Crystal record: TiVFePt (Pmmm)

This crystal was modelled from TiMnCoPt (Pmmm) by replacing Co by Fe, then replacing Mn by V.

Method
Structure relaxed by PBEsol in the program VASP. Relaxed separately: the machine-learned potential PET-OMat-S, r2SCAN (our DFT code) and LDA (our DFT code).

Computing times, on virtual CPUs of a shared AMD EPYC server
Method | k-points | One run
PBEsol (VASP) | 11×10×9 | not given
LDA (our DFT code) | 11×10×9 | 31 s on 1 CPU
r2SCAN (our DFT code) | 11×10×9 | 47 s on 1 CPU
PET-OMat-S | n/a | under 1 s on 1 CPU
PBEsol+DMFT (w2dynamics) | 14×12×12 | not given
One run is the wall time to compute the 4-atom cell from scratch, at fixed geometry with those k-points, plus any analysis of its bands, orbitals and charges, which differs between methods. DMFT's k-points and times are for primitive cells, which can have fewer atoms, and one run covers its bands and all the iterations of its loop.

A machine-learned potential finds that this structure, once disturbed, distorts and gains at least 16 meV per atom. The density of states is a broadened average over interpolated bands, and can be 20% or more from the value at the Fermi level itself. The spins were started parallel, and another order may lie lower.

Structure
The crystal is orthorhombic (Pmmm). Its primitive cell in extended XYZ format, in Å:
4
Lattice="0 0 -3.5458 0 3.9144 0 3.8299 0 0" pbc="T T T"
Ti 0 0 0
V 1.915 1.957 0
Fe 0 1.957 -1.773
Pt 1.915 0 -1.773

Properties
Property | Method and value
Formation energy (eV/atom) | PBEsol gives −0.409, PET-OMat-S gives −0.391, LDA gives −0.442
Spin moment per atom (μB) | PBEsol gives 0.02, r2SCAN gives 0.85, LDA gives 0.00
Volume per atom (Å³) | PBEsol gives 13.29, PET-OMat-S gives 13.88, LDA gives 12.94
Bulk modulus (GPa) | PET-OMat-S gives 169, LDA gives 245
Density of states at E_F (states/eV per atom) | PBEsol gives 1.32, r2SCAN gives 0.89, LDA gives 1.28
Shear modulus (GPa) | PET-OMat-S gives 65, LDA gives 77

It has no band gap in PBEsol, and the states at the Fermi level are mainly V d and Fe d. The hybrid HSE06 in our DFT code has no result, as its electronic state failed the program's own checks. Dynamical mean-field theory (PBEsol+DMFT in w2dynamics; U = 6.6 eV and J = 0.82 eV on Fe d; U = 3.7 eV and J = 0.57 eV on Ti d; U = 4.9 eV and J = 0.64 eV on V d) describes the paramagnet at 600 K. Such results depend on U and J. The paramagnet is a Fermi liquid. It has a mass enhancement of 1.6 and no large unscreened d moment.

Stability
At 0 K, PBEsol in our DFT code finds no imaginary vibration at the zone centre, though PET-OMat-S finds it unstable, with imaginary vibration in a supercell of 32 atoms (down to 105i cm⁻¹).